Nb3W2Mo (P2/m)

This crystal was modelled from Ta3W2Mo (P2/m; itself made from W by substitution) by replacing Ta by Nb.

Method
The geometry is from r2SCAN (our DFT code, 500 eV cutoff) under symmetry constraints. Single-point runs followed with RPA@r2SCAN (VASP). Values from PBEsol (our DFT code) follow a separate relaxation.

Computing times, on virtual CPUs of a shared Intel Xeon server
Method | k-points | One run
r2SCAN (our DFT code) | 13×8×5 | 2.2 min on 1 CPU
PBEsol (our DFT code) | 13×8×5 | 99 s on 1 CPU
r2SCAN+SOC (our DFT code) | 13×8×5 | 2.3 min on 2 CPUs
HISS (our DFT code) | 11×7×4 | 83 s on 4 CPUs
HSE06 (our DFT code) | 11×7×4 | 77 s on 4 CPUs
RPA@r2SCAN (VASP) | n/a | not given
One run is the wall time to compute the 6-atom cell from scratch, at fixed geometry with those k-points, plus any analysis of its bands, orbitals and charges, which differs between methods. The RPA's time for a cell covers about twenty starts of its program, on the primitive cell and several k-meshes, which count as one run.

The RPA's numerical error is about 5 meV per atom in a crystal with a clear gap and 15 in one without, or at times three times that, so it doesn't resolve smaller differences. The density of states is a broadened average over interpolated bands, and can be 20% or more from the value at the Fermi level itself.

Structure
{"space_group": "P2/m (No. 10)", "abc_angstrom": [2.798, 4.555, 7.894], "angles": [90, 90.2, 90], "sites": [["Mo", "1f", 0, 0.5, 0.5], ["Nb", "1a", 0, 0, 0], ["Nb", "2n", 0.6717, 0.5, 0.1746], ["W", "2m", 0.3344, 0, 0.3407]]}

Properties
Property | Method and value
Formation energy (eV/atom) | r2SCAN gives −0.047, PBEsol gives −0.055, RPA@r2SCAN gives −0.030
Volume per atom (Å³) | r2SCAN gives 16.77, PBEsol gives 16.42
Bulk modulus (GPa) | PBEsol gives 242
Density of states at E_F (states/eV per atom) | r2SCAN gives 0.62, PBEsol gives 0.59
Shear modulus (GPa) | PBEsol gives 89
Debye temperature from elasticity (K) | PBEsol gives 350

It has no band gap in r2SCAN, and the states at the Fermi level are mainly Nb d and W d. It has none in HISS or HSE06 either. The machine-learned potential PET-OMat-S disagrees on the shear modulus, giving 65 GPa.

Stability
At 0 K, r2SCAN finds no imaginary vibration at the zone centre.